Relaxed structures: B2AsSb

One point defect at a time was put into B2AsSb: B vacancy (next to 3 As and 1 Sb); As vacancy; B interstitial. The perfect cell has 28 atoms. Its lattice was held, and the atoms relaxed.

A neutral B vacancy (next to 3 As and 1 Sb) in B2AsSb (R3m), 28-atom cell, relaxed in PBE (VASP):
{"group": "R3", "cell": {"a": 9.465, "c": 17.55}, "sites": [["As", "3a", 0, 0, 0.6957], ["As", "9b", 0.0418, 0.2338, 0.3607], ["As", "9b", 0.1349, 0.7169, 0.6999], ["B", "3a", 0, 0, 0.5786], ["B", "9b", 0.0456, 0.2341, 0.7325], ["B", "9b", 0.0471, 0.2354, 0.2409], ["B", "9b", 0.1393, 0.7058, 0.065], ["B", "9b", 0.143, 0.714, 0.5812], ["Sb", "3a", 0, 0, 0.1853], ["Sb", "9b", 0.0463, 0.236, 0.8644], ["Sb", "9b", 0.1424, 0.7128, 0.1968]]}

A neutral As vacancy in B2AsSb (R3m), 28-atom cell, spin-polarized, relaxed in PBE (VASP):
{"group": "R3", "cell": {"a": 9.465, "c": 17.55}, "sites": [["As", "9b", 0.0417, 0.2341, 0.5048], ["As", "9b", 0.143, 0.7124, 0.8368], ["B", "3a", 0, 0, 0.2082], ["B", "3a", 0, 0, 0.7203], ["B", "9b", 0.0456, 0.2362, 0.3869], ["B", "9b", 0.0557, 0.2748, 0.8779], ["B", "9b", 0.1399, 0.7094, 0.2101], ["B", "9b", 0.1431, 0.7138, 0.7185], ["Sb", "3a", 0, 0, 0.3387], ["Sb", "9b", 0.0476, 0.2377, 0.0042], ["Sb", "9b", 0.1445, 0.715, 0.3424]]}

A neutral B interstitial in B2AsSb (R3m), 28-atom cell, relaxed in PBE (VASP):
29
Lattice="1.7887 -5.1635 5.85 3.5774 4.1308 5.85 -5.3661 1.0327 5.85" pbc="T T T"
As 0.011 -1.209 3.529
As 1.891 1.171 3.678
B -0.017 -2.328 5.68
B -1.78 1.035 5.682
B 1.819 1.018 5.751
Sb 0.002 -0.076 6.44
Sb -3.533 -0.004 6.527
Sb 1.749 3.108 6.518
Sb 1.83 -3.149 6.591
B 0.008 -0.015 8.804
B -3.428 0.25 8.777
B 1.651 3.314 8.77
B 1.771 -3.1 8.864
B -1.863 -2.991 8.887
B -1.699 3.135 8.862
B 3.572 -0.192 9.004
As -0.094 -3.999 9.484
As 1.73 -1.102 9.514
As -1.809 -0.949 9.528
As 0.035 2.061 9.507
B 3.565 1.093 10.027
B 1.731 -1.062 11.568
B -1.797 -1 11.611
B 0.005 2.045 11.598
B -1.767 5.121 11.611
Sb -0.015 -2.087 12.423
Sb -1.777 1.045 12.516
Sb 1.734 0.974 12.459
As 0.051 -0.043 15.404
